Relaxed structures: Co2NiSi6

In Co2NiSi6, every Ni atom was replaced by V, Zr, Ru or Pd. Each began in the structure of Co2NiSi6, and the atoms and the lattice relaxed within its symmetry.

Co2ZrSi6 (P-3m1), relaxed in PBE (VASP):
{"group": "P-3m1", "cell": {"a": 3.69, "c": 11.244}, "sites": [["Co", "2d", "1/3", "2/3", 0.8557], ["Si", "2c", 0, 0, 0.2298], ["Si", "2d", "1/3", "2/3", 0.0629], ["Si", "2d", "1/3", "2/3", 0.6552], ["Zr", "1b", 0, 0, 0.5]]}

Co2RuSi6 (P-3m1), unstable to distortion according to a learned potential, relaxed in PBE (VASP):
{"group": "P-3m1", "cell": {"a": 3.803, "c": 9.753}, "sites": [["Co", "2d", "1/3", "2/3", 0.842], ["Ru", "1b", 0, 0, 0.5], ["Si", "2c", 0, 0, 0.2399], ["Si", "2d", "1/3", "2/3", 0.0793], ["Si", "2d", "1/3", "2/3", 0.6105]]}

Co2PdSi6 (P-3m1), relaxed in PBE (VASP):
{"group": "P-3m1", "cell": {"a": 3.852, "c": 9.723}, "sites": [["Co", "2d", "1/3", "2/3", 0.8397], ["Pd", "1b", 0, 0, 0.5], ["Si", "2c", 0, 0, 0.2325], ["Si", "2d", "1/3", "2/3", 0.0786], ["Si", "2d", "1/3", "2/3", 0.6073]]}

Co2PdSi6 (P-3m1), held on the lattice of Co2NiSi6, relaxed in PBE (VASP):
{"group": "P-3m1", "cell": {"a": 3.791, "c": 9.35}, "sites": [["Co", "2d", "1/3", "2/3", 0.8394], ["Pd", "1b", 0, 0, 0.5], ["Si", "2c", 0, 0, 0.232], ["Si", "2d", "1/3", "2/3", 0.0809], ["Si", "2d", "1/3", "2/3", 0.6039]]}
